Computed properties of Ti2VAlC2 (P63mc)

Ti2VAlC2 was derived from Ti2TaAlC2 (P63mc; itself made from Ti3AlC2 by substitution) by replacing Ta by V.

How was it computed?
The DFT code relaxed the cell in r2SCAN, with the DFT code's soft PAW datasets, plane waves to 500 eV, Gaussian smearing of 0.1 eV. A copy was also relaxed with the hybrid HSE06.

Computing times, on virtual CPUs of a shared AMD EPYC server
Method | k-points | One run
r2SCAN | 12×12×2 | 72 s on 1 CPU
r2SCAN+SOC | 12×12×2 | 2.1 min on 4 CPUs
HSE06 | 11×11×2 | 2 min on 4 CPUs
One run is the wall time to compute the 12-atom cell from scratch, at fixed geometry with those k-points, plus any analysis of its bands, orbitals and charges, which differs between methods.

The formation energy's elemental references include diamond-cubic C. The resistivity is only the part that phonons cause in a perfect, ordered crystal, by the Boltzmann equation with harmonic phonons and no thermal expansion. In tests, half of 74 compounds measured 1.1 to 2 times r2SCAN's value, or 1.2 to 2.1 times PBEsol's, in part from their defects. A quarter measured more, carbides often several times as much, and a few about a third less than was computed. The mean over directions is the inverse of the mean conductivity, and is near a polycrystal's value. HSE06 tends to make a metal's bands too wide and its moments too large, so a GGA is often nearer to measurement.

Where are the atoms?
The crystal is hexagonal (P63mc). Its primitive cell in POSCAR format:
Ti2VAlC2
1.0
3.0148 0 0
-1.5074 2.6109 0
0 0 18.2871
C Al Ti V
4 2 4 2
Direct
0.3333 0.6667 0.4268
0.6667 0.3333 0.9268
0.3333 0.6667 0.0691
0.6667 0.3333 0.5691
0 0 0.7545
0 0 0.2545
0.3333 0.6667 0.6294
0.6667 0.3333 0.1294
0 0 0.4984
0 0 0.9984
0.6667 0.3333 0.3717
0.3333 0.6667 0.8717

What is known of its stability?
At 0 K, r2SCAN finds no imaginary vibration in a supercell of 600 atoms.

What does the calculation predict?
Formation energy (eV/atom): r2SCAN gives −0.847, HSE06 gives −0.861
Volume per atom (Å³): r2SCAN gives 12.00, HSE06 gives 11.79
Resistivity from phonons at 300 K (mean over directions), in μΩ cm: r2SCAN gives 30.4

It has no band gap in r2SCAN, and the states at the Fermi level are mainly Ti d and V d. It has none in HSE06 either.